Crystal record: TiTaAl2 (Cmmm)

The starting structure is that of TiAl (P4/mmm), with 1/2 of the Ti replaced by Ta in one ordered arrangement.

Structure relaxed by PBEsol in the program VASP. Relaxed separately: the machine-learned potential MACE-MPA-0.

Computing times, on virtual CPUs of a shared server
Method | k-points | One run
PBEsol (VASP) | 9×9×14 | not given
MS2 (GPAW) | 9×9×14 | 92 s on 8 CPUs
MACE-MPA-0 | n/a | under 1 s on 1 CPU
One run is the wall time to compute the 4-atom cell from scratch, at fixed geometry with those k-points, plus any analysis of its bands, orbitals and charges, which differs between methods.

The plasma energy is the unscreened one, from the bands' slopes on the Fermi surface, which was sampled on a fine grid of its own, and not on the k-mesh. It is not the plasmon's energy, which is shifted by transitions between bands. Among metals that have been measured, Drude fits to optical data mostly come within 10% of such values for simple and noble metals. They are up to about 40% lower for transition metals and their compounds, and lower still for strongly correlated ones. The mean over directions is a root mean square. Spin-orbit coupling can matter with Ta: in tests on metals with 5d elements, it lowered the plasma energy by 5% typically and 17% at most. The product ρλ of resistivity and mean free path follows from the Fermi surface alone, which was sampled on a fine grid of its own, and not on the k-mesh. It assumes one mean free path λ for all electrons, and gives neither ρ nor λ by itself. The smaller it is, the less resistivity a thin film's or wire's surfaces add. As a guide to real films it is rough: among metals that have been measured, fits to resistivity against thickness match it for some, and are larger for most, at times tenfold. The mean over directions is a harmonic one. Spin-orbit coupling can matter with Ta: in tests on W and Pt, it raised ρλ by 10 to 25%.

The crystal is orthorhombic (Cmmm). Its primitive cell in POSCAR format:
TiTaAl2
1.0
2.7982 -4.0777 0
2.7982 4.0777 0
0 0 2.8126
Al Ti Ta
2 1 1
Direct
0 0.5 0
0.5 0 0
0 0 0.5
0.5 0.5 0.5

Method | Formation energy (eV/atom) | Volume per atom (Å³) | Drude plasma energy (mean over directions), in eV | Resistivity times mean free path, ρλ (mean over directions), in 10⁻¹⁶ Ω m²
PBEsol | −0.327 | 16.05 | 5.22 | 9.7
MACE-MPA-0 | −0.330 | 16.33 | n/a | n/a

It has no band gap in PBEsol, and the states at the Fermi level are mainly Ti d and Ta d. The force field EAM has no result, as it relaxes the crystal to another structure.

At 0 K, PBEsol finds no imaginary vibration at the zone centre.